Orthorhombic Co4IrPtNi2Al8 from first principles

This crystal was built from Ru2PtNiAl4 (Pmm2; itself made from NiAl by substitution) by replacing 50% of the Pt by Ir in an ordered pattern, then replacing Ru by Co.

r2SCAN: meta-GGA DFT (VASP), gave the structure
PBEsol: plane-wave DFT (VASP), relaxed for itself
MACE-MPA-0: machine-learned potential, relaxed for itself
LDA: plane-wave DFT (GPAW), at the r2SCAN geometry

Computing times, on virtual CPUs of a shared Intel Xeon server
Method | k-points | One run
r2SCAN (VASP) | 6×6×6 | not given
PBEsol (VASP) | 6×6×6 | not given
LDA (GPAW) | 6×6×6 | 23 min on 8 CPUs
MACE-MPA-0 | n/a | under 1 s on 1 CPU
One run is the wall time to compute the 16-atom cell from scratch, at fixed geometry with those k-points, plus any analysis of its bands, orbitals and charges, which differs between methods.

r2SCAN tends to overstate a metal's moments. Optical values are for the mean permittivity over polarisations, from direct transitions, broadened by 0.1 eV or more, and lack excitons, local fields and phonons. They have a k-mesh of their own (8×8×8), which can leave them a few per cent off. Free electrons have Gaussian fillings of 0.2 eV here, and an assumed damping of 0.1 eV. In tests on known metals, the reflectance of orange or red light was typically 5 points off, but up to 30 in coloured ones such as copper and gold. In tests on known crystals, the index and extinction at 193 nm were typically 0.1 off, and at times 0.6. The spins were started parallel, and another order may lie lower.

Orthorhombic, Fmm2 (No. 42), with a = 5.840 Å, b = 8.200 Å, c = 16.366 Å
Al 8d (0.247, 0, 0.2433), 8b (1/4, 1/4, 0.3777), 8d (0.254, 0, 0.0068), 8b (1/4, 1/4, 0.1229)
Ni 8c (0, 0.250, 0.2498)
Co 8c (0, 0.250, 0), 4a (0, 0, 0.6277), 4a (0, 0, 0.1248)
Ir 4a (0, 0, 0.3731)
Pt 4a (0, 0, 0.8735)

Formation energy (eV/atom): r2SCAN gives −0.710, PBEsol gives −0.690, MACE-MPA-0 gives −0.690
Spin moment per atom (μB): r2SCAN gives 0.23, PBEsol gives 0.07, LDA gives 0.00
Volume per atom (Å³): r2SCAN gives 12.25, PBEsol gives 12.12, MACE-MPA-0 gives 12.42
Reflectance at 589 nm (%): r2SCAN gives 44.1, PBEsol gives 45.7
Refractive index at 589 nm: r2SCAN gives 2.28, PBEsol gives 2.43
Extinction coefficient at 193 nm: r2SCAN gives 2.04, PBEsol gives 2.29
Bulk modulus (GPa): MACE-MPA-0 gives 192

It has no band gap in r2SCAN.

At 0 K, MACE-MPA-0 finds no imaginary vibration in a supercell of 64 atoms.